Relaxed structures: SiGe

The crystal structure of SiGe was changed from P-3m1 to zinc blende, wurtzite or NiAs type. The composition was held, and the atoms and the lattice relaxed within each structure's symmetry.

SiGe (P-3m1), relaxed in revPBE (VASP):
{"group": "P-3m1", "cell": {"a": 3.984, "c": 13.062}, "sites": [["Ge", "2c", 0, 0, 0.0961], ["Ge", "2d", "1/3", "2/3", 0.6533], ["Si", "2c", 0, 0, 0.4096], ["Si", "2d", "1/3", "2/3", 0.8416]]}

SiGe (P-3m1), relaxed in r2SCAN (GPAW):
{"group": "P-3m1", "cell": {"a": 3.922, "c": 12.87}, "sites": [["Ge", "2c", 0, 0, 0.0954], ["Ge", "2d", "1/3", "2/3", 0.654], ["Si", "2c", 0, 0, 0.4089], ["Si", "2d", "1/3", "2/3", 0.8423]]}

SiGe (F-43m), relaxed in revPBE (VASP):
{"group": "F-43m", "cell": {"a": 5.643}, "sites": [["Ge", "4d", 0.25, 0.25, 0.75], ["Si", "4a", 0, 0, 0]]}

SiGe (P63mc), relaxed in revPBE (VASP):
{"group": "P6_3mc", "cell": {"a": 3.975, "c": 6.56}, "sites": [["Ge", "2b", "1/3", "2/3", 0.0003], ["Si", "2b", "1/3", "2/3", 0.3747]]}

SiGe (P63/mmc), unstable to distortion according to a learned potential, relaxed in revPBE (VASP):
{"group": "P6_3/mmc", "cell": {"a": 3.845, "c": 5.846}, "sites": [["Ge", "2c", "1/3", "2/3", 0.25], ["Si", "2a", 0, 0, 0]]}
